Relaxed structures: InGaAlAs3

One point defect at a time was put into InGaAlAs3: Al-on-Ga antisite; As vacancy (next to 2 Al and 2 In). The perfect cell has 30 atoms. Its lattice was held, and the atoms relaxed.

A neutral Al-on-Ga antisite in InGaAlAs3 (Imm2), 30-atom cell, relaxed in PBEsol (VASP):
30
Lattice="4.1108 8.2067 0 8.2215 -4.1034 0 -2.0554 6.155 -8.7173" pbc="T T T"
In 2.055 10.258 -8.715
As 0 6.155 -7.116
As 4.111 6.16 -7.114
As 8.221 6.153 -7.115
As 4.111 10.261 -7.115
As 8.221 10.254 -7.114
Ga -0.003 4.104 -5.742
Al 4.111 4.103 -5.747
Ga 8.225 4.102 -5.742
Ga 4.111 8.211 -5.742
Ga 8.221 8.203 -5.742
As 6.165 0.001 -4.355
As 2.054 4.103 -4.359
As 6.167 4.104 -4.359
As 2.057 8.206 -4.355
As 6.166 8.207 -4.354
Al 2.053 2.054 -2.971
Al 6.167 2.054 -2.971
Al 2.054 6.153 -2.971
Al 6.169 6.153 -2.971
Al 10.277 6.155 -2.971
As 8.22 -2.053 -1.608
As 4.11 2.053 -1.611
As 8.222 2.052 -1.61
As 4.111 6.154 -1.611
As 8.223 6.156 -1.608
In 4.112 0.003 0.001
In 8.221 0.001 0.001
In 8.222 4.102 0.001
In 4.11 8.203 0.001

A neutral As vacancy (next to 2 Al and 2 In) in InGaAlAs3 (Imm2), 30-atom cell, spin-polarized, relaxed in PBEsol (VASP):
29
Lattice="4.1108 8.2067 0 8.2215 -4.1034 0 -2.0554 6.155 -8.7173" pbc="T T T"
In 6.188 6.017 -8.692
In 2.033 6.293 -8.692
In 6.166 10.258 -8.672
As -0.08 6.132 -7.159
As 8.301 6.178 -7.159
As 4.111 6.155 -7.111
As 8.285 10.211 -7.147
As 4.047 10.305 -7.147
Ga 4.13 4.077 -5.768
Ga 8.222 4.103 -5.789
Ga 4.091 8.233 -5.768
Ga 0.017 4.124 -5.731
Ga 8.204 8.186 -5.731
As 6.166 0 -4.321
As 2.085 4.08 -4.334
As 6.167 4.124 -4.343
As 2.055 8.186 -4.343
As 6.136 8.23 -4.334
Al 2.073 6.136 -2.965
Al 6.148 6.174 -2.965
Al 2.055 2.052 -2.904
Al 6.171 2.067 -2.94
Al 10.272 6.14 -2.94
As 8.256 1.994 -1.563
As 8.187 6.213 -1.563
As 8.208 -2.294 -1.541
As 4.124 2.294 -1.541
In 4.116 4.647 -0.173
In 4.106 7.663 -0.173
